Relaxed structures: PbGe2SSe2

In PbGe2SSe2, every Ge atom was replaced by Zn or Cd. Each began in the structure of PbGe2SSe2, and the atoms and the lattice relaxed within its symmetry.

PbCd2SSe2 (P3m1), unstable to distortion according to a learned potential, relaxed in PBEsol:
{"group": "P3m1", "cell": {"a": 4.033, "c": 19.804}, "sites": [["Cd", "1b", "1/3", "2/3", 0.0005], ["Cd", "1b", "1/3", "2/3", 0.5132], ["Cd", "1c", "2/3", "1/3", 0.1623], ["Cd", "1c", "2/3", "1/3", 0.6627], ["Pb", "1a", 0, 0, 0.3377], ["Pb", "1a", 0, 0, 0.8249], ["S", "1a", 0, 0, 0.5874], ["S", "1b", "1/3", "2/3", 0.7346], ["Se", "1a", 0, 0, 0.0809], ["Se", "1b", "1/3", "2/3", 0.2406], ["Se", "1c", "2/3", "1/3", 0.4339], ["Se", "1c", "2/3", "1/3", 0.9212]]}

PbCd2SSe2 (P3m1), held on the lattice of PbGe2SSe2, relaxed in PBEsol:
{"group": "P3m1", "cell": {"a": 3.984, "c": 19.966}, "sites": [["Cd", "1b", "1/3", "2/3", 0.0007], ["Cd", "1b", "1/3", "2/3", 0.5134], ["Cd", "1c", "2/3", "1/3", 0.1623], ["Cd", "1c", "2/3", "1/3", 0.6627], ["Pb", "1a", 0, 0, 0.3377], ["Pb", "1a", 0, 0, 0.825], ["S", "1a", 0, 0, 0.5873], ["S", "1b", "1/3", "2/3", 0.7345], ["Se", "1a", 0, 0, 0.0809], ["Se", "1b", "1/3", "2/3", 0.2406], ["Se", "1c", "2/3", "1/3", 0.4338], ["Se", "1c", "2/3", "1/3", 0.9213]]}
